Crystal record: Sn3SiS8 (R-3m)

The starting structure is that of SnS2 (Fd-3m), with 1/4 of the Sn replaced by Si in one ordered arrangement.

Method
Structure relaxed by LDA in the program VASP. Also run on that structure: r2SCAN (VASP) and PBE (GPAW). Relaxed separately: the machine-learned potential PET-OMAD-S.

Computing times, on virtual CPUs of a shared server
Method | k-points | One run
LDA (VASP) | 5×5×5 | not given
PBE (GPAW) | 5×5×5 | 3.3 min on 2 CPUs
r2SCAN (VASP) | 5×5×5 | not given
PET-OMAD-S | n/a | under 1 s on 1 CPU
One run is the wall time to compute the 12-atom cell from scratch, at fixed geometry with those k-points, plus any analysis of its bands, orbitals and charges, which differs between methods.

The formation energy's elemental references include the S8 molecule. In LDA, the valence edge lies off the points of symmetry and was only roughly located, which at times puts the hole mass 10% or more off.

Structure
data_Sn3SiS8
_symmetry_space_group_name_H-M 'R-3m'
_symmetry_Int_Tables_number 166
_cell_length_a 7.261
_cell_length_b 7.261
_cell_length_c 16.754
_cell_angle_alpha 90
_cell_angle_beta 90
_cell_angle_gamma 120
loop_
_atom_site_label
_atom_site_fract_x
_atom_site_fract_y
_atom_site_fract_z
Si1 0 0 0.5
S1 0 0 0.2469
S2 0.1771 0.3542 0.0919
Sn1 0 0.5 0

Si has 6 S at 2.33 Å; Sn has 6 S at 2.55 Å.

Properties
Property | Method and value
Band gap (eV) | LDA gives 0.60, r2SCAN gives 1.07, PBE gives 0.78
Formation energy (eV/atom) | LDA gives −0.542, PET-OMAD-S gives −0.467
Volume per atom (Å³) | LDA gives 21.25, PET-OMAD-S gives 21.60
Bulk modulus (GPa) | PET-OMAD-S gives 46
Harmonic-mean electron mass (m_e) | LDA gives 0.401
Harmonic-mean hole mass (m_e) | LDA gives 0.68

In LDA the gap is indirect; the valence edge is mainly S p; the conduction edge is mainly Sn s and S p.

Stability
At 0 K, PET-OMAD-S finds no imaginary vibration at the zone centre.